Computed properties of TiTa3Nb4 (P4/mmm)

TiTa3Nb4 was built from HfTa3Nb4 (P4/mmm) by replacing Hf by Ti.

How was it computed?
The geometry is from PBEsol (420 eV cutoff) under symmetry constraints. Values from the hybrid HSE06 follow a separate relaxation.

Computing times, on virtual CPUs of a shared Intel Xeon server
Method | k-points | One run
PBEsol | 8×8×5 | 58 s on 1 CPU
r2SCAN | 8×8×5 | 84 s on 1 CPU
HISS | 7×7×4 | 1.8 min on 4 CPUs
HSE06 | 7×7×4 | 97 s on 4 CPUs
One run is the wall time to compute the 8-atom cell from scratch, at fixed geometry with those k-points, plus any analysis of its bands, orbitals and charges, which differs between methods.

The resistivity is only the part that phonons cause in a perfect, ordered crystal, by the Boltzmann equation with harmonic phonons and no thermal expansion. In tests, half of 74 compounds measured 1.1 to 2 times r2SCAN's value, or 1.2 to 2.1 times PBEsol's, in part from their defects. A quarter measured more, carbides often several times as much, and a few about a third less than was computed. Spin-orbit coupling is left out, and can matter with Ta: in tests with Ta, W, Re, Ir and Pt, leaving it out put the resistivity 4 to 36% low. With a mean free path under about 3 nm a real metal's resistivity begins to saturate. That is left out, and may be why PBEsol puts titanium's and vanadium's about 25% high. The mean over directions is the inverse of the mean conductivity, and is near a polycrystal's value. HSE06 tends to make a metal's bands too wide and its moments too large, so a GGA is often nearer to measurement.

Where are the atoms?
The crystal is tetragonal (P4/mmm). Its primitive cell in extended XYZ format, in Å:
8
Lattice="4.6258 0 0 0 4.6258 0 0 0 6.5233" pbc="T T T"
Nb 0 2.313 1.635
Nb 0 2.313 4.888
Nb 2.313 0 1.635
Nb 2.313 0 4.888
Ti 0 0 0
Ta 0 0 3.262
Ta 2.313 2.313 0
Ta 2.313 2.313 3.262

What does the calculation predict?
Property | PBEsol | HSE06
Formation energy (eV/atom) | 0.020 | 0.041
Volume per atom (Å³) | 17.45 | 17.86
Resistivity from phonons at 300 K (mean over directions), in μΩ cm | 29.9 | n/a
Bulk modulus (GPa) | 181 | n/a

It has no band gap in PBEsol, and the states at the Fermi level are mainly Nb d and Ta d. It has none in HISS or HSE06 either.

What is known of its stability?
At 0 K, PBEsol finds no imaginary vibration in a supercell of 144 atoms.